Relaxed structures: LiNaAg2O2

One point defect at a time was put into LiNaAg2O2: Li vacancy; Na-on-Li antisite; Ag-on-Na antisite. The perfect cell has 24 atoms. Its lattice was held, and the atoms relaxed.

A neutral Li vacancy in LiNaAg2O2 (C2/c), 24-atom cell, relaxed in PBE:
{"group": "C2", "cell": {"a": 11.244, "b": 6.015, "c": 11.666, "beta": 115.9}, "sites": [["Ag", "4c", 0.0098, 0.0095, 0.1246], ["Ag", "4c", 0.023, 0.0066, 0.3704], ["Ag", "4c", 0.2122, 0.2568, 0.6168], ["Ag", "4c", 0.2344, 0.7423, 0.8746], ["Li", "2a", 0, 0.479, 0], ["Li", "4c", 0.0199, 0.5138, 0.2579], ["Na", "4c", 0.2241, 0.7461, 0.6213], ["Na", "4c", 0.2354, 0.7293, 0.1229], ["O", "4c", 0.0771, 0.69, 0.9147], ["O", "4c", 0.0807, 0.2989, 0.6932], ["O", "4c", 0.1108, 0.3172, 0.1665], ["O", "4c", 0.1225, 0.7065, 0.4111]]}

A neutral Na-on-Li antisite in LiNaAg2O2 (C2/c), 24-atom cell, relaxed in PBE:
{"group": "C2", "cell": {"a": 11.244, "b": 6.015, "c": 11.666, "beta": 115.9}, "sites": [["Ag", "4c", 0.0024, 0.9806, 0.3703], ["Ag", "4c", 0.0086, 0.9936, 0.1266], ["Ag", "4c", 0.2396, 0.7539, 0.858], ["Ag", "4c", 0.2444, 0.2547, 0.647], ["Li", "2a", 0, 0.4877, 0], ["Li", "4c", 0.0037, 0.5119, 0.2423], ["Na", "2b", 0, 0.496, 0.5], ["Na", "4c", 0.2245, 0.2802, 0.3883], ["Na", "4c", 0.2388, 0.2605, 0.8922], ["O", "4c", 0.0869, 0.2961, 0.6884], ["O", "4c", 0.0927, 0.6815, 0.9144], ["O", "4c", 0.0967, 0.3154, 0.1702], ["O", "4c", 0.1126, 0.6797, 0.4109]]}

A neutral Ag-on-Na antisite in LiNaAg2O2 (C2/c), 24-atom cell, relaxed in PBE:
24
Lattice="-6.0146 0 0 3.0073 -4.9408 -2.6826 3.0073 -5.4701 8.9714" pbc="T T T"
Li -0.073 -4.995 -1.214
O -1.955 -0.928 0.015
O -1.101 -6.026 0.219
Ag 3.007 -5.073 0.231
O 1.101 -4.12 0.242
Na -1.504 -2.603 1.572
Ag 1.504 -2.603 1.572
Li 0.073 -5.151 1.676
O -1.053 -4.278 3.13
O 1.139 -6.219 3.183
Ag -2.95 -5.248 3.153
Na -4.467 -2.755 4.479
Ag -1.456 -2.811 4.522
Ag 1.504 -7.808 4.717
Ag 4.511 -7.808 4.717
Li -0.04 -5.315 4.666
O 1.119 -4.377 6.03
O -1.119 -6.298 6.086
Ag 3.007 -5.338 6.058
Ag 5.958 -10.369 6.28
O 1.868 -9.398 6.251
Li 0.04 -5.36 7.449
Ag 1.456 -7.865 7.594
Na 4.467 -7.921 7.637
